Computed properties of IrRh2Co2Ni3 (Fmmm)

IrRh2Co2Ni3 was modelled from IrRh2Ni5 (I4/mmm) by replacing 40% of the Ni by Co in an ordered pattern.

We optimised the atoms and lattice with plane-wave r2SCAN in VASP, keeping the symmetry. For comparison we relaxed it with PBEsol (VASP) and the machine-learned potential MACE-MPA-0.

Computing times, on virtual CPUs of a shared Intel Xeon server
Method | k-points | One run
r2SCAN (VASP) | 10×10×10 | not given
PBEsol (VASP) | 10×10×10 | not given
MACE-MPA-0 | n/a | under 1 s on 1 CPU
PBEsol+DMFT (w2dynamics) | 8×8×8 | 13 min on 16 CPUs
One run is the wall time to compute the 8-atom cell from scratch, at fixed geometry with those k-points, plus any analysis of its bands, orbitals and charges, which differs between methods. DMFT's k-points and times are for primitive cells, which can have fewer atoms, and one run covers its bands and all the iterations of its loop.

r2SCAN tends to overstate a metal's moments. The density of states is a broadened average over interpolated bands, and can be 20% or more from the value at the Fermi level itself. The spins were started parallel, and another order may lie lower.

The crystal is orthorhombic (Fmmm). Its primitive cell in JSON:
{"lattice_angstrom": [[-2.6312, 2.6312, 3.5141], [2.6312, -2.6312, 3.5141], [2.6455, 2.6455, -3.5141]], "species": ["Ni", "Ni", "Ni", "Co", "Co", "Rh", "Rh", "Ir"], "fractional": [[0.0, 0.0, 0.0], [0.5, 0.0, 0.0], [0.0, 0.5, 0.0], [0.5, 0.5, 0.5], [0.0, 0.0, 0.5], [0.5, 0.0, 0.5], [0.0, 0.5, 0.5], [0.5, 0.5, 0.0]]}

Property | r2SCAN | PBEsol | MACE-MPA-0
Formation energy (eV/atom) | 0.000 | 0.049 | 0.049
Spin moment per atom (μB) | 1.10 | 0.78 | n/a
Volume per atom (Å³) | 12.23 | 11.80 | 12.45
Bulk modulus (GPa) | n/a | n/a | 237
Density of states within 0.4 eV of E_F (states/eV per atom) | 0.95 | 1.42 | n/a

It has no band gap in r2SCAN, and the states at the Fermi level are mainly Ni d, Rh d and Co d. Dynamical mean-field theory (PBEsol+DMFT in w2dynamics; U = 7.3 eV and J = 0.88 eV on Co d; U = 8.5 eV and J = 0.93 eV on Ni d; U = 4.5 eV and J = 0.67 eV on Rh d) describes the paramagnet at 600 K. Such results depend on U and J. The paramagnet is a metal whose quasiparticles are damped, so its mass enhancement is rough. It has a mass enhancement of 2.2 and unscreened d moments of up to 1.1 μB.

At 0 K, MACE-MPA-0 finds no imaginary vibration in a supercell of 64 atoms. Its r2SCAN energy of mixing from IrRh2Ni5 and IrRh2Co5 in the I4/mmm structure is −25 meV/atom.